Relaxed structures: Ba2Mg6Sn3

In Ba2Mg6Sn3, one Mg atom in 18 (7-fold site) was replaced by Ca, Mn or Cd. All runs used one cell of 33 atoms, in which the atoms and the lattice relaxed.

Ba2Mg6Sn3 (P31m), relaxed in r2SCAN:
{"group": "P31m", "cell": {"a": 8.84, "c": 4.837}, "sites": [["Ba", "2b", "1/3", "2/3", 0.001], ["Mg", "3c", 0, 0.2897, 0.4998], ["Mg", "3c", 0, 0.8046, 0.9997], ["Sn", "3c", 0, 0.6288, 0.4999]]}

Ba2Mg6Sn3 (P31m), relaxed in PBEsol:
{"group": "P31m", "cell": {"a": 8.746, "c": 4.786}, "sites": [["Ba", "2b", "1/3", "2/3", 0.0008], ["Mg", "3c", 0, 0.287, 0.4997], ["Mg", "3c", 0, 0.8034, 0.9997], ["Sn", "3c", 0, 0.6244, 0.5]]}

Ba2Mg6Sn3 (P31m), relaxed in HSE06:
{"group": "P31m", "cell": {"a": 8.833, "c": 4.838}, "sites": [["Ba", "2b", "1/3", "2/3", 0.0011], ["Mg", "3c", 0, 0.2907, 0.4999], ["Mg", "3c", 0, 0.8046, 0.9996], ["Sn", "3c", 0, 0.6288, 0.4998]]}

Ca substituting for Mg (7-fold site) in Ba2Mg6Sn3 (P31m), 1 in 18, relaxed in r2SCAN:
33
Lattice="4.414 7.7798 -4.8472 4.414 -7.7798 -4.8472 -8.8253 0 -4.8449" pbc="T T T"
Sn -1.631 -2.89 -12.094
Sn 3.196 0 -12.123
Sn -1.631 2.89 -12.094
Ba -0.025 -5.162 -9.705
Ba 4.389 -2.605 -9.681
Mg -0.865 -1.513 -9.685
Mg 1.713 0 -9.683
Mg -0.865 1.513 -9.685
Ba 4.389 2.605 -9.681
Ba -0.025 5.162 -9.705
Mg -3.137 -5.51 -7.267
Sn 2.797 -4.78 -7.273
Sn -1.632 -2.893 -7.285
Mg 1.305 -2.241 -7.275
Sn -5.563 0 -7.27
Sn 3.267 0 -7.27
Mg 6.285 0 -7.334
Mg 1.305 2.241 -7.275
Sn -1.632 2.893 -7.285
Sn 2.797 4.78 -7.273
Mg -3.137 5.51 -7.267
Mg -2.548 0 -7.19
Ba 4.403 -2.567 -4.855
Mg -0.837 -1.563 -4.882
Mg -7.13 0 -4.867
Mg -0.837 1.563 -4.882
Ba 4.403 2.567 -4.855
Mg 3.569 -6.206 -4.816
Mg 1.717 0 -4.841
Mg 3.569 6.206 -4.816
Mg 1.271 -2.271 -2.419
Ca -2.454 0 -2.425
Mg 1.271 2.271 -2.419

Ca substituting for Mg (7-fold site) in Ba2Mg6Sn3 (P31m), 1 in 18, relaxed in PBEsol:
33
Lattice="4.361 7.7011 -4.7953 4.361 -7.7011 -4.7953 -8.7202 0 -4.7936" pbc="T T T"
Sn -1.639 -2.896 -11.965
Sn 3.207 0 -11.997
Sn -1.639 2.896 -11.965
Ba -0.026 -5.111 -9.6
Ba 4.334 -2.576 -9.578
Mg -0.861 -1.506 -9.583
Mg 1.703 0 -9.582
Mg -0.861 1.506 -9.583
Ba 4.334 2.576 -9.578
Ba -0.026 5.111 -9.6
Mg -3.109 -5.473 -7.182
Sn 2.738 -4.709 -7.196
Sn -1.635 -2.896 -7.207
Mg 1.277 -2.198 -7.203
Sn -5.457 0 -7.193
Sn 3.266 0 -7.193
Mg 6.233 0 -7.242
Mg 1.277 2.198 -7.203
Sn -1.635 2.896 -7.207
Sn 2.738 4.709 -7.196
Mg -3.109 5.473 -7.182
Mg -2.491 0 -7.125
Mg 3.523 -6.132 -4.762
Ba 4.346 -2.542 -4.802
Mg -0.829 -1.558 -4.83
Mg -7.036 0 -4.814
Mg 1.705 0 -4.79
Mg -0.829 1.558 -4.83
Ba 4.346 2.542 -4.802
Mg 3.523 6.132 -4.762
Mg 1.246 -2.224 -2.395
Ca -2.389 0 -2.4
Mg 1.246 2.224 -2.395

Ca substituting for Mg (7-fold site) in Ba2Mg6Sn3 (P31m), 1 in 18, relaxed in HSE06:
33
Lattice="4.4096 7.7792 -4.8494 4.4096 -7.7792 -4.8494 -8.8141 0 -4.8447" pbc="T T T"
Sn -1.626 -2.889 -12.098
Sn 3.194 0 -12.127
Sn -1.626 2.889 -12.098
Ba -0.025 -5.161 -9.708
Ba 4.383 -2.606 -9.685
Mg -0.863 -1.511 -9.687
Mg 1.712 0 -9.685
Mg -0.863 1.511 -9.687
Ba 4.383 2.606 -9.685
Ba -0.025 5.161 -9.708
Mg -3.127 -5.501 -7.27
Sn 2.797 -4.773 -7.275
Sn -1.629 -2.893 -7.287
Mg 1.307 -2.245 -7.277
Sn -5.556 0 -7.271
Sn 3.263 0 -7.272
Mg 6.273 0 -7.337
Mg 1.307 2.245 -7.277
Sn -1.629 2.893 -7.287
Sn 2.797 4.773 -7.275
Mg -3.127 5.501 -7.27
Mg -2.55 0 -7.189
Ba 4.398 -2.567 -4.86
Mg -0.841 -1.564 -4.882
Mg -7.121 0 -4.869
Mg -0.841 1.564 -4.882
Ba 4.398 2.567 -4.86
Mg 3.562 -6.204 -4.819
Mg 1.715 0 -4.842
Mg 3.562 6.204 -4.819
Mg 1.277 -2.282 -2.42
Ca -2.442 0 -2.425
Mg 1.277 2.282 -2.42

Mn substituting for Mg (7-fold site) in Ba2Mg6Sn3 (P31m), 1 in 18, spin-polarized, relaxed in r2SCAN:
33
Lattice="4.4075 7.6294 -4.8327 4.4075 -7.6294 -4.8327 -8.8152 0 -4.8328" pbc="T T T"
Sn -1.634 -2.833 -12.082
Sn 3.357 0 -12.078
Sn -1.634 2.833 -12.082
Ba 4.41 -2.541 -9.659
Mg -0.849 -1.499 -9.669
Mg 1.742 0 -9.68
Mg -0.849 1.499 -9.669
Ba 4.41 2.541 -9.659
Mg -3.121 -5.432 -7.26
Sn -5.547 0 -7.256
Mg -2.562 0 -7.252
Mg -3.121 5.432 -7.26
Sn 2.731 -4.847 -7.247
Sn -1.632 -2.83 -7.25
Mg 1.278 -2.22 -7.24
Sn 3.266 0 -7.246
Mg 6.255 0 -7.25
Mg 1.278 2.22 -7.24
Sn -1.632 2.83 -7.25
Sn 2.731 4.847 -7.247
Mg 3.524 -6.16 -4.841
Ba 4.402 -2.558 -4.843
Ba -4.4 -2.533 -4.835
Mg -0.891 -1.47 -4.819
Mg -7.077 0 -4.815
Mg 1.717 0 -4.834
Mg -0.891 1.47 -4.819
Ba -4.4 2.533 -4.835
Ba 4.402 2.558 -4.843
Mg 3.524 6.16 -4.841
Mg 1.264 -2.201 -2.413
Mn -2.503 0 -2.413
Mg 1.264 2.201 -2.413

Mn substituting for Mg (7-fold site) in Ba2Mg6Sn3 (P31m), 1 in 18, spin-polarized, relaxed in PBEsol:
33
Lattice="4.3471 7.542 -4.7803 4.3471 -7.542 -4.7803 -8.6935 0 -4.7797" pbc="T T T"
Sn -1.633 -2.837 -11.953
Sn -1.633 2.837 -11.953
Sn 3.436 0 -11.946
Mg -0.832 -1.493 -9.567
Mg 1.751 0 -9.592
Mg -0.832 1.493 -9.567
Ba 4.343 -2.521 -9.536
Ba 4.343 2.521 -9.536
Mg -3.077 -5.404 -7.186
Sn 2.636 -4.802 -7.164
Sn -1.627 -2.834 -7.172
Mg 1.255 -2.186 -7.158
Sn -5.436 0 -7.18
Mg -2.503 0 -7.2
Sn 3.256 0 -7.164
Mg 1.255 2.186 -7.158
Sn -1.627 2.834 -7.172
Sn 2.636 4.802 -7.164
Mg -3.077 5.404 -7.186
Mg 6.192 0 -7.149
Mg 3.46 -6.091 -4.787
Ba -4.343 -2.508 -4.796
Ba 4.336 -2.535 -4.797
Mg -0.903 -1.453 -4.764
Mg 1.697 0 -4.782
Mg -0.903 1.453 -4.764
Ba -4.343 2.508 -4.796
Ba 4.336 2.535 -4.797
Mg 3.46 6.091 -4.787
Mg -6.953 0 -4.746
Mg 1.221 -2.148 -2.383
Mn -2.41 0 -2.381
Mg 1.221 2.148 -2.383

Mn substituting for Mg (7-fold site) in Ba2Mg6Sn3 (P31m), 1 in 18, spin-polarized, relaxed in HSE06:
33
Lattice="4.4064 7.6353 -4.8344 4.4064 -7.6353 -4.8344 -8.8134 0 -4.835" pbc="T T T"
Sn -1.632 -2.835 -12.085
Sn 3.328 0 -12.083
Sn -1.632 2.835 -12.085
Ba 4.407 -2.545 -9.665
Mg -0.852 -1.497 -9.671
Mg 1.735 0 -9.68
Mg -0.852 1.497 -9.671
Ba 4.407 2.545 -9.665
Mg -3.117 -5.424 -7.265
Sn -1.633 -2.833 -7.254
Sn -5.545 0 -7.257
Sn 3.266 0 -7.251
Mg 6.248 0 -7.268
Sn -1.633 2.833 -7.254
Mg -3.117 5.424 -7.265
Sn 2.745 -4.829 -7.25
Mg 1.282 -2.225 -7.242
Mg -2.567 0 -7.24
Mg 1.282 2.225 -7.242
Sn 2.745 4.829 -7.25
Mg 3.526 -6.159 -4.839
Ba 4.401 -2.556 -4.843
Ba -4.401 -2.537 -4.838
Mg -0.885 -1.476 -4.825
Mg -7.081 0 -4.823
Mg 1.717 0 -4.833
Mg -0.885 1.476 -4.825
Ba -4.401 2.537 -4.838
Ba 4.401 2.556 -4.843
Mg 3.526 6.159 -4.839
Mg 1.272 -2.215 -2.412
Mn -2.523 0 -2.412
Mg 1.272 2.215 -2.412

Cd substituting for Mg (7-fold site) in Ba2Mg6Sn3 (P31m), 1 in 18, relaxed in r2SCAN:
33
Lattice="4.4289 7.6287 -4.8324 4.4289 -7.6287 -4.8324 -8.8582 0 -4.8327" pbc="T T T"
Sn -1.648 -2.831 -12.088
Sn 3.269 0 -12.082
Sn -1.648 2.831 -12.088
Ba -4.424 -2.545 -9.664
Mg -0.87 -1.493 -9.664
Mg 1.724 0 -9.661
Mg -0.87 1.493 -9.664
Ba -4.424 2.545 -9.664
Sn 2.802 -4.78 -7.25
Mg -2.566 0 -7.271
Sn 2.802 4.78 -7.25
Mg -3.156 -5.414 -7.244
Sn -1.647 -2.831 -7.239
Mg 1.268 -2.198 -7.247
Sn -5.564 0 -7.246
Sn 3.29 0 -7.249
Mg 6.287 0 -7.226
Mg 1.268 2.198 -7.247
Sn -1.647 2.831 -7.239
Mg -3.156 5.414 -7.244
Ba 0.013 -5.103 -4.86
Ba 0.013 5.103 -4.86
Mg 3.558 -6.146 -4.846
Ba -4.418 -2.529 -4.822
Mg -0.866 -1.485 -4.815
Mg -7.13 0 -4.836
Mg 1.732 0 -4.829
Mg -0.866 1.485 -4.815
Ba -4.418 2.529 -4.822
Mg 3.558 6.146 -4.846
Mg 1.292 -2.212 -2.419
Cd -2.569 0 -2.41
Mg 1.292 2.212 -2.419

Cd substituting for Mg (7-fold site) in Ba2Mg6Sn3 (P31m), 1 in 18, relaxed in PBEsol:
33
Lattice="4.3801 7.5433 -4.7805 4.3801 -7.5433 -4.7805 -8.7607 0 -4.781" pbc="T T T"
Sn -1.649 -2.83 -11.96
Sn 3.288 0 -11.953
Sn -1.649 2.83 -11.96
Ba -4.375 -2.518 -9.559
Mg -0.864 -1.485 -9.562
Mg 1.72 0 -9.561
Mg -0.864 1.485 -9.562
Ba -4.375 2.518 -9.559
Mg -3.131 -5.378 -7.17
Sn 2.748 -4.698 -7.172
Sn -1.648 -2.832 -7.162
Mg 1.241 -2.153 -7.167
Sn -5.466 0 -7.168
Mg -2.517 0 -7.192
Sn 3.292 0 -7.172
Mg 1.241 2.153 -7.167
Sn -1.648 2.832 -7.162
Sn 2.748 4.698 -7.172
Mg -3.131 5.378 -7.17
Mg 6.239 0 -7.148
Mg 3.512 -6.071 -4.797
Ba 0.012 -5.041 -4.804
Ba -4.37 -2.505 -4.772
Mg -0.868 -1.473 -4.761
Mg -7.038 0 -4.781
Mg 1.723 0 -4.777
Mg -0.868 1.473 -4.761
Ba -4.37 2.505 -4.772
Ba 0.012 5.041 -4.804
Mg 3.512 6.071 -4.797
Mg 1.264 -2.167 -2.391
Cd -2.513 0 -2.384
Mg 1.264 2.167 -2.391

Cd substituting for Mg (7-fold site) in Ba2Mg6Sn3 (P31m), 1 in 18, relaxed in HSE06:
33
Lattice="4.4251 7.6246 -4.8343 4.4251 -7.6246 -4.8343 -8.8506 0 -4.8346" pbc="T T T"
Sn -1.647 -2.828 -12.091
Sn 3.268 0 -12.086
Sn -1.647 2.828 -12.091
Ba -4.421 -2.543 -9.668
Mg -0.87 -1.491 -9.668
Mg 1.723 0 -9.664
Mg -0.87 1.491 -9.668
Ba -4.421 2.543 -9.668
Sn 2.798 -4.782 -7.252
Mg 1.272 -2.206 -7.25
Mg -2.575 0 -7.274
Sn 3.287 0 -7.252
Mg 1.272 2.206 -7.25
Sn 2.798 4.782 -7.252
Mg -3.148 -5.404 -7.248
Sn -1.646 -2.829 -7.243
Sn -5.56 0 -7.248
Mg 6.272 0 -7.231
Sn -1.646 2.829 -7.243
Mg -3.148 5.404 -7.248
Ba 0.011 -5.097 -4.859
Ba 0.011 5.097 -4.859
Mg 3.559 -6.141 -4.845
Ba -4.417 -2.532 -4.827
Mg -0.863 -1.485 -4.819
Mg -7.123 0 -4.837
Mg 1.731 0 -4.831
Mg -0.863 1.485 -4.819
Ba -4.417 2.532 -4.827
Mg 3.559 6.141 -4.845
Mg 1.295 -2.217 -2.42
Cd -2.58 0 -2.411
Mg 1.295 2.217 -2.42
